Ni2InSn3 (P42/mcm)

Ni2InSn3 was derived from NiSn2 (Fm-3m) by replacing 25% of the Sn by In in an ordered pattern, then rearranging the In and Sn atoms into a pattern of space group P42/mcm.

Our DFT code relaxed the cell in r2SCAN, with our DFT code's soft PAW datasets, plane waves to 500 eV, Gaussian smearing of 0.1 eV. That geometry also served for the hybrid HSE06 (our DFT code). A copy was also relaxed with PBEsol (our DFT code) and the machine-learned potential PET-OMat-S.

Computing times, on virtual CPUs of a shared AMD EPYC server
Method | k-points | One run
r2SCAN (our DFT code) | 5×5×5 | 43 s on 1 CPU
r2SCAN (VASP) | 5×5×5 | not given
PBEsol (our DFT code) | 5×5×5 | 30 s on 1 CPU
r2SCAN+rVV10 (our DFT code) | 5×5×5 | 36 s on 1 CPU
HSE06 (our DFT code) | 5×5×5 | 65 s on 8 CPUs
PET-OMat-S | n/a | under 1 s on 1 CPU
One run is the wall time to compute the 12-atom cell from scratch, at fixed geometry with those k-points, plus any analysis of its bands, orbitals and charges, which differs between methods.

The properties listed below are for a state with no moment on Ni. HSE06 tends to make a metal's bands too wide and its moments too large, so a GGA is often nearer to measurement. The density of states is a broadened average over interpolated bands, and can be 20% or more from the value at the Fermi level itself. The k-mesh alone can make changes of about 3% in the density of states, so its trend here is hardly resolved.

Method | Formation energy (eV/atom) | Volume per atom (Å³) | Bulk modulus (GPa) | Density of states within 0.4 eV of E_F (states/eV per atom)
r2SCAN | −0.168 | 19.80 | n/a | 0.34
HSE06 | n/a | n/a | n/a | 0.27
PBEsol | −0.234 | 19.54 | 95 | 0.37
PET-OMat-S | −0.187 | 20.42 | 77 | n/a

It has no band gap in r2SCAN, and the states at the Fermi level are mainly Ni d and Sn p. It has none in HSE06 either.

At 0 K, PBEsol finds no imaginary vibration at the zone centre. In r2SCAN another ordering, of space group Pn-3m, lies 6 meV/atom lower.

data_Ni2InSn3
_symmetry_space_group_name_H-M 'P42/mcm'
_symmetry_Int_Tables_number 132
_cell_length_a 6.186
_cell_length_b 6.186
_cell_length_c 6.209
_cell_angle_alpha 90
_cell_angle_beta 90
_cell_angle_gamma 90
loop_
_atom_site_label
_atom_site_fract_x
_atom_site_fract_y
_atom_site_fract_z
Ni1 0.2543 0.2543 0
In1 0 0 0.25
Sn1 0.5 0.5 0.25
Sn2 0 0.5 0.25